Orthorhombic CaPdIn2 from first principles

The starting structure is Materials Project mp-22717.

Our DFT code relaxed the cell in r2SCAN, with our DFT code's soft PAW datasets, plane waves to 500 eV, Gaussian smearing of 0.1 eV. A copy was also relaxed with PBEsol (our DFT code) and the machine-learned potential MACE-MPA-0.

Computing times, on virtual CPUs of a shared AMD EPYC server
Method | k-points | One run
r2SCAN (our DFT code) | 10×10×5 | 1.9 min on 1 CPU
r2SCAN (VASP) | 10×10×5 | not given
PBEsol (our DFT code) | 10×10×5 | 70 s on 1 CPU
r2SCAN+SOC (our DFT code) | 10×10×5 | 2.6 min on 2 CPUs
HSE06 (our DFT code) | 10×10×5 | 82 s on 12 CPUs
HSE03 (our DFT code) | 10×10×5 | 1.7 min on 12 CPUs
MACE-MPA-0 | n/a | under 1 s on 1 CPU
One run is the wall time to compute the 8-atom cell from scratch, at fixed geometry with those k-points, plus any analysis of its bands, orbitals and charges, which differs between methods.

The density of states is a broadened average over interpolated bands, and can be 20% or more from the value at the Fermi level itself.

Orthorhombic, Cmcm (No. 63), with a = 4.476 Å, b = 10.416 Å, c = 7.800 Å
Ca 4c (0, 0.0658, 3/4)
Pd 4c (0, 0.2163, 1/4)
In 8f (0, 0.6455, 0.053)

At 0 K, PBEsol finds no imaginary vibration at the zone centre.

Property | r2SCAN | PBEsol | MACE-MPA-0
Formation energy (eV/atom) | −0.715 | −0.653 | −0.633
Volume per atom (Å³) | 22.73 | 22.15 | 23.32
Bulk modulus (GPa) | n/a | 69 | 52
Density of states at E_F (states/eV per atom) | 0.39 | 0.41 | n/a
Shear modulus (GPa) | n/a | 29 | 24
Debye temperature from elasticity (K) | n/a | 241 | 221
Highest phonon at Γ (cm⁻¹) | n/a | 193 | 160

It has no band gap in r2SCAN. It has none in HSE06 or HSE03 either.